Relaxed structures: KTe

Films of KTe with (11-20) faces were cut to different thicknesses. Each has the bulk's composition, and bare surfaces. The in-plane lattice was held at the bulk's, and all atoms relaxed.

KTe (P63/mmc), relaxed in HSE06:
{"group": "P6_3/mmc", "cell": {"a": 5.626, "c": 12.479}, "sites": [["K", "2a", 0, 0, 0], ["K", "2c", "1/3", "2/3", 0.25], ["Te", "4f", "1/3", "2/3", 0.6381]]}

KTe (P63/mmc), relaxed in PBEsol:
{"group": "P6_3/mmc", "cell": {"a": 5.554, "c": 11.985}, "sites": [["K", "2a", 0, 0, 0], ["K", "2c", "1/3", "2/3", 0.25], ["Te", "4f", "1/3", "2/3", 0.6328]]}

KTe (P63/mmc), relaxed in r2SCAN+rVV10:
{"group": "P6_3/mmc", "cell": {"a": 5.556, "c": 12.153}, "sites": [["K", "2a", 0, 0, 0], ["K", "2c", "1/3", "2/3", 0.25], ["Te", "4f", "1/3", "2/3", 0.6343]]}

The (11-20) surface of KTe (P63/mmc), 5.6 Å film, relaxed in HSE06:
16
Lattice="12.4756 0 0 0 9.745 0 0 0 15.7772" pbc="T T F"
K 9.357 1.054 6.303
K 3.119 8.691 6.303
K 0 4.873 6.579
K 6.238 4.873 6.579
Te 1.723 1.977 6.918
Te 4.515 1.977 6.918
Te 7.96 7.768 6.918
Te 10.753 7.768 6.918
Te 7.96 2.895 8.859
Te 10.753 2.895 8.859
Te 1.723 6.85 8.859
Te 4.515 6.85 8.859
K 0 0 9.198
K 6.238 0 9.198
K 3.119 3.819 9.474
K 9.357 5.926 9.474

The (11-20) surface of KTe (P63/mmc), 5.6 Å film, relaxed in PBEsol:
16
Lattice="11.9853 0 0 0 9.6205 0 0 0 15.7772" pbc="T T F"
K 8.989 0.893 6.265
K 2.996 8.728 6.265
K 0 4.81 6.367
K 5.993 4.81 6.367
Te 1.562 1.996 7.137
Te 4.431 1.996 7.137
Te 7.555 7.624 7.137
Te 10.423 7.624 7.137
Te 7.555 2.814 8.64
Te 10.423 2.814 8.64
Te 1.562 6.807 8.64
Te 4.431 6.807 8.64
K 0 0 9.41
K 5.993 0 9.41
K 2.996 3.917 9.512
K 8.989 5.703 9.512

The (11-20) surface of KTe (P63/mmc), 5.6 Å film, relaxed in r2SCAN:
16
Lattice="12.3849 0 0 0 9.7061 0 0 0 15.7772" pbc="T T F"
K 9.289 1.057 6.284
K 3.096 8.649 6.284
K 0 4.853 6.522
K 6.192 4.853 6.522
Te 1.686 1.955 6.946
Te 4.506 1.955 6.946
Te 7.879 7.751 6.946
Te 10.699 7.751 6.946
Te 7.879 2.898 8.831
Te 10.699 2.898 8.831
Te 1.686 6.809 8.831
Te 4.506 6.809 8.831
K 0 0 9.255
K 6.192 0 9.255
K 3.096 3.796 9.493
K 9.289 5.91 9.493

The (11-20) surface of KTe (P63/mmc), 8.3 Å film, relaxed in HSE06:
24
Lattice="12.4756 0 0 0 9.745 0 0 0 18.5544" pbc="T T F"
K 9.357 1.211 6.542
Te 1.723 1.862 6.506
Te 4.515 1.862 6.506
Te 7.961 7.883 6.506
Te 10.753 7.883 6.506
K 3.119 8.534 6.542
K 0 4.873 6.714
K 6.238 4.873 6.714
K 0 0 9.277
K 6.238 0 9.277
Te 7.963 3.068 9.277
Te 10.75 3.068 9.277
K 3.119 3.353 9.277
K 9.357 6.392 9.277
Te 1.725 6.677 9.277
Te 4.513 6.677 9.277
K 0 4.873 11.84
K 6.238 4.873 11.84
K 9.357 1.211 12.012
Te 1.723 1.862 12.048
Te 4.515 1.862 12.048
Te 7.961 7.883 12.048
Te 10.753 7.883 12.048
K 3.119 8.534 12.012

The (11-20) surface of KTe (P63/mmc), 8.3 Å film, relaxed in PBEsol:
24
Lattice="11.9853 0 0 0 9.6205 0 0 0 18.5544" pbc="T T F"
K 8.989 1.239 6.589
Te 1.595 1.798 6.569
Te 4.398 1.798 6.569
Te 7.587 7.823 6.569
Te 10.391 7.823 6.569
K 2.996 8.381 6.589
K 0 4.81 6.698
K 5.993 4.81 6.698
K 0 0 9.277
K 5.993 0 9.277
Te 7.578 3.045 9.277
Te 10.4 3.045 9.277
K 2.996 3.319 9.277
K 8.989 6.301 9.277
Te 1.585 6.576 9.277
Te 4.408 6.576 9.277
K 0 4.81 11.856
K 5.993 4.81 11.856
K 8.989 1.239 11.966
Te 1.595 1.798 11.985
Te 4.398 1.798 11.985
Te 7.587 7.823 11.985
Te 10.391 7.823 11.985
K 2.996 8.381 11.966

The (11-20) surface of KTe (P63/mmc), 8.3 Å film, relaxed in r2SCAN:
24
Lattice="12.3849 0 0 0 9.7061 0 0 0 18.5544" pbc="T T F"
K 9.289 1.249 6.537
Te 1.69 1.826 6.525
Te 4.502 1.826 6.525
Te 7.883 7.88 6.525
Te 10.695 7.88 6.525
K 3.096 8.457 6.537
K 0 4.853 6.7
K 6.192 4.853 6.7
K 0 0 9.277
K 6.192 0 9.277
Te 7.881 3.07 9.277
Te 10.696 3.07 9.277
K 3.096 3.34 9.277
K 9.289 6.366 9.277
Te 1.689 6.636 9.277
Te 4.504 6.636 9.277
K 0 4.853 11.854
K 6.192 4.853 11.854
K 9.289 1.249 12.017
Te 1.69 1.826 12.03
Te 4.502 1.826 12.03
Te 7.883 7.88 12.03
Te 10.695 7.88 12.03
K 3.096 8.457 12.017

The (11-20) surface of KTe (P63/mmc), 11.1 Å film, relaxed in HSE06:
32
Lattice="12.4756 0 0 0 9.745 0 0 0 21.3316" pbc="T T F"
K 9.357 1.188 6.443
K 3.119 8.557 6.443
K 0 4.873 6.585
K 6.238 4.873 6.585
Te 1.722 1.875 6.679
Te 4.516 1.875 6.679
Te 7.96 7.87 6.679
Te 10.754 7.87 6.679
Te 7.96 3.095 9.057
Te 10.753 3.095 9.057
Te 1.723 6.65 9.057
Te 4.515 6.65 9.057
K 0 0 9.314
K 6.238 0 9.314
K 3.119 3.395 9.442
K 9.357 6.35 9.442
K 9.357 1.478 11.889
K 3.119 8.267 11.889
K 0 4.873 12.017
K 6.238 4.873 12.017
Te 1.723 1.777 12.275
Te 4.515 1.777 12.275
Te 7.96 7.968 12.275
Te 10.753 7.968 12.275
K 0 0 14.747
K 6.238 0 14.747
Te 7.96 2.997 14.652
Te 10.754 2.997 14.652
Te 1.722 6.748 14.652
Te 4.516 6.748 14.652
K 3.119 3.684 14.888
K 9.357 6.061 14.888

The (11-20) surface of KTe (P63/mmc), 11.1 Å film, relaxed in PBEsol:
32
Lattice="11.9853 0 0 0 9.6205 0 0 0 21.3316" pbc="T T F"
K 8.989 1.055 6.455
K 0 4.81 6.484
K 5.993 4.81 6.484
K 2.996 8.566 6.455
Te 1.578 1.908 7.036
Te 4.415 1.908 7.036
Te 7.57 7.712 7.036
Te 10.408 7.712 7.036
Te 7.563 2.983 8.894
Te 10.415 2.983 8.894
Te 1.57 6.638 8.894
Te 4.422 6.638 8.894
K 0 0 9.567
K 5.993 0 9.567
K 2.996 3.493 9.66
K 8.989 6.127 9.66
K 8.989 1.317 11.672
K 2.996 8.304 11.672
K 0 4.81 11.765
K 5.993 4.81 11.765
Te 1.57 1.828 12.438
Te 4.422 1.828 12.438
Te 7.563 7.793 12.438
Te 10.415 7.793 12.438
Te 7.57 2.902 14.296
Te 10.408 2.902 14.296
Te 1.578 6.718 14.296
Te 4.415 6.718 14.296
K 0 0 14.847
K 5.993 0 14.847
K 2.996 3.755 14.876
K 8.989 5.865 14.876

The (11-20) surface of KTe (P63/mmc), 11.1 Å film, relaxed in r2SCAN:
32
Lattice="12.3849 0 0 0 9.7061 0 0 0 21.3316" pbc="T T F"
K 9.289 1.203 6.433
K 3.096 8.503 6.433
K 0 4.853 6.556
K 6.192 4.853 6.556
Te 1.689 1.854 6.745
Te 4.504 1.854 6.745
Te 7.881 7.853 6.745
Te 10.696 7.853 6.745
Te 7.879 3.088 9.038
Te 10.698 3.088 9.038
Te 1.686 6.618 9.038
Te 4.506 6.618 9.038
K 0 0 9.377
K 6.192 0 9.377
K 3.096 3.392 9.484
K 9.289 6.314 9.484
K 9.289 1.461 11.847
K 3.096 8.245 11.847
K 0 4.853 11.955
K 6.192 4.853 11.955
Te 1.686 1.765 12.294
Te 4.506 1.765 12.294
Te 7.879 7.941 12.294
Te 10.698 7.941 12.294
Te 7.881 2.999 14.586
Te 10.696 2.999 14.586
Te 1.689 6.707 14.586
Te 4.504 6.707 14.586
K 0 0 14.775
K 6.192 0 14.775
K 3.096 3.65 14.898
K 9.289 6.056 14.898

The (11-20) surface of KTe (P63/mmc), 13.9 Å film, relaxed in HSE06:
40
Lattice="12.4756 0 0 0 9.745 0 0 0 24.1087" pbc="T T F"
K 9.357 1.229 6.508
Te 1.723 1.853 6.529
Te 4.515 1.853 6.529
Te 7.961 7.892 6.529
Te 10.752 7.892 6.529
K 3.119 8.516 6.508
K 0 4.873 6.629
K 6.238 4.873 6.629
K 0 0 9.214
K 6.238 0 9.214
Te 7.962 3.135 9.179
Te 10.752 3.135 9.179
Te 1.724 6.61 9.179
Te 4.514 6.61 9.179
K 3.119 3.332 9.314
K 9.357 6.414 9.314
K 9.357 1.569 12.054
Te 1.722 1.655 12.054
Te 4.516 1.655 12.054
K 0 4.873 12.054
K 6.238 4.873 12.054
Te 7.959 8.09 12.054
Te 10.754 8.09 12.054
K 3.119 8.176 12.054
K 3.119 3.332 14.795
K 9.357 6.414 14.795
K 0 0 14.895
K 6.238 0 14.895
Te 7.962 3.135 14.93
Te 10.752 3.135 14.93
Te 1.724 6.61 14.93
Te 4.514 6.61 14.93
K 0 4.873 17.479
K 6.238 4.873 17.479
K 9.357 1.229 17.601
Te 1.723 1.853 17.58
Te 4.515 1.853 17.58
Te 7.961 7.892 17.58
Te 10.752 7.892 17.58
K 3.119 8.516 17.601

The (11-20) surface of KTe (P63/mmc), 13.9 Å film, relaxed in PBEsol:
40
Lattice="11.9853 0 0 0 9.6205 0 0 0 24.1087" pbc="T T F"
K 8.989 1.231 6.581
K 0 4.81 6.632
K 5.993 4.81 6.632
K 2.996 8.389 6.581
Te 1.594 1.81 6.661
Te 4.398 1.81 6.661
Te 7.587 7.811 6.661
Te 10.391 7.811 6.661
Te 7.579 3.096 9.194
Te 10.399 3.096 9.194
Te 1.586 6.525 9.194
Te 4.406 6.525 9.194
K 0 0 9.293
K 5.993 0 9.293
K 2.996 3.314 9.379
K 8.989 6.307 9.379
Te 1.592 1.625 12.054
Te 4.4 1.625 12.054
K 8.989 1.568 12.054
K 0 4.81 12.054
K 5.993 4.81 12.054
Te 7.585 7.995 12.054
Te 10.393 7.995 12.054
K 2.996 8.052 12.054
K 2.996 3.314 14.73
K 8.989 6.307 14.73
K 0 0 14.816
K 5.993 0 14.816
Te 7.579 3.096 14.914
Te 10.399 3.096 14.914
Te 1.586 6.525 14.914
Te 4.406 6.525 14.914
Te 1.594 1.81 17.448
Te 4.398 1.81 17.448
Te 7.587 7.811 17.448
Te 10.391 7.811 17.448
K 8.989 1.231 17.528
K 0 4.81 17.477
K 5.993 4.81 17.477
K 2.996 8.389 17.528

The (11-20) surface of KTe (P63/mmc), 13.9 Å film, relaxed in r2SCAN:
40
Lattice="12.3849 0 0 0 9.7061 0 0 0 24.1087" pbc="T T F"
K 9.289 1.258 6.512
K 3.096 8.448 6.512
Te 1.691 1.824 6.562
Te 4.502 1.824 6.562
K 0 4.853 6.622
K 6.192 4.853 6.622
Te 7.883 7.882 6.562
Te 10.694 7.882 6.562
K 0 0 9.238
K 6.192 0 9.238
Te 7.881 3.133 9.189
Te 10.697 3.133 9.189
Te 1.688 6.574 9.189
Te 4.504 6.574 9.189
K 3.096 3.319 9.333
K 9.289 6.387 9.333
Te 1.688 1.637 12.054
Te 4.504 1.637 12.054
K 9.289 1.578 12.054
K 0 4.853 12.054
K 6.192 4.853 12.054
K 3.096 8.128 12.054
Te 7.881 8.07 12.054
Te 10.697 8.07 12.054
K 3.096 3.319 14.776
K 9.289 6.387 14.776
K 0 0 14.871
K 6.192 0 14.871
Te 7.881 3.133 14.92
Te 10.697 3.133 14.92
Te 1.688 6.574 14.92
Te 4.504 6.574 14.92
Te 1.691 1.824 17.547
Te 4.502 1.824 17.547
K 0 4.853 17.486
K 6.192 4.853 17.486
Te 7.883 7.882 17.547
Te 10.694 7.882 17.547
K 9.289 1.258 17.597
K 3.096 8.448 17.597

The (11-20) surface of KTe (P63/mmc), 13.9 Å film, relaxed in r2SCAN+rVV10:
40
Lattice="12.153 0 0 0 9.6233 0 0 0 24.1087" pbc="T T F"
K 9.115 1.287 6.532
K 3.038 8.337 6.532
Te 1.634 1.783 6.604
Te 4.443 1.783 6.604
K 0 4.812 6.618
K 6.076 4.812 6.618
Te 7.71 7.841 6.604
Te 10.519 7.841 6.604
Te 7.707 3.122 9.21
Te 10.522 3.122 9.21
Te 1.631 6.501 9.21
Te 4.446 6.501 9.21
K 0 0 9.269
K 6.076 0 9.269
K 3.038 3.279 9.355
K 9.115 6.344 9.355
Te 1.631 1.609 12.054
Te 4.445 1.609 12.054
K 9.115 1.584 12.054
K 0 4.812 12.054
K 6.076 4.812 12.054
K 3.038 8.04 12.054
Te 7.708 8.014 12.054
Te 10.522 8.014 12.054
K 0 0 14.84
K 6.076 0 14.84
K 3.038 3.279 14.753
K 9.115 6.344 14.753
Te 7.707 3.122 14.899
Te 10.522 3.122 14.899
Te 1.631 6.501 14.899
Te 4.446 6.501 14.899
Te 1.634 1.783 17.505
Te 4.443 1.783 17.505
K 0 4.812 17.49
K 6.076 4.812 17.49
Te 7.71 7.841 17.505
Te 10.519 7.841 17.505
K 9.115 1.287 17.577
K 3.038 8.337 17.577
